Ag3POTe3 (Cm)

This crystal was built from Cu3POSe3 (Cm) by replacing Cu by Ag, then replacing Se by Te.

The geometry is from HSE06 (VASP, 520 eV cutoff) under symmetry constraints. Single-point runs followed with mBEEF (VASP). Values from r2SCAN (VASP) and the machine-learned potential MACE-MPA-0 follow a separate relaxation.

Computing times, on virtual CPUs of a shared Intel Xeon server
Method | k-points | One run
HSE06 (VASP) | 3×3×3 | 7.8 min on 16 CPUs
r2SCAN (VASP) | 7×7×7 | 3.6 min on 6 CPUs
mBEEF (VASP) | 7×7×7 | 3.1 min on 6 CPUs
SCAN (VASP) | 7×7×7 | 4.9 min on 8 CPUs
MACE-MPA-0 | n/a | under 1 s on 1 CPU
One run is the wall time to compute the 8-atom cell from scratch, at fixed geometry with those k-points, plus any analysis of its bands, orbitals and charges, which differs between methods. Semilocal runs correct the energies, forces and stresses of HSE06 (VASP) for a coarse k-mesh, and a single run's time leaves them out.

Spin-orbit coupling is left out of the properties listed below, though the crystal holds Te. The formation energy's elemental references include orthorhombic P. mBEEF is a meta-GGA that was fitted to molecules, solids and adsorption together. mBEEF typically makes a semiconductor's gap 0.5 eV too narrow. The HSE06 k-mesh is coarse, which can put its gap about 0.05 eV off.

The crystal is monoclinic (Cm). Its primitive cell in fractional coordinates:
a, b, c = 6.41, 6.41, 7.054 Å; α, β, γ = 118.42°, 118.42°, 83.71°
O 0.4441 0.4441 0.741
P 0.3931 0.3931 0.9048
Ag 0.0023 0.0023 0.99
Ag 0.5742 0.1386 0.4482
Ag 0.1386 0.5742 0.4482
Te 0.0554 0.0554 0.6517
Te 0.7182 0.2619 0.1862
Te 0.2619 0.7182 0.1862

At 0 K, MACE-MPA-0 finds no imaginary vibration in a supercell of 64 atoms.

Property | Method and value
Band gap (eV) | HSE06 gives 0.89, r2SCAN gives 0.28, mBEEF gives 0.42
Formation energy (eV/atom) | HSE06 gives −0.326, r2SCAN gives −0.277, MACE-MPA-0 gives −0.295
Volume per atom (Å³) | HSE06 gives 27.70, r2SCAN gives 27.16, MACE-MPA-0 gives 27.60
Bulk modulus (GPa) | MACE-MPA-0 gives 26

In HSE06 the conduction edge is mainly Ag s, Te s and Te p. PBEsol in the program VASP disagrees on the band gap, giving 0.00 eV.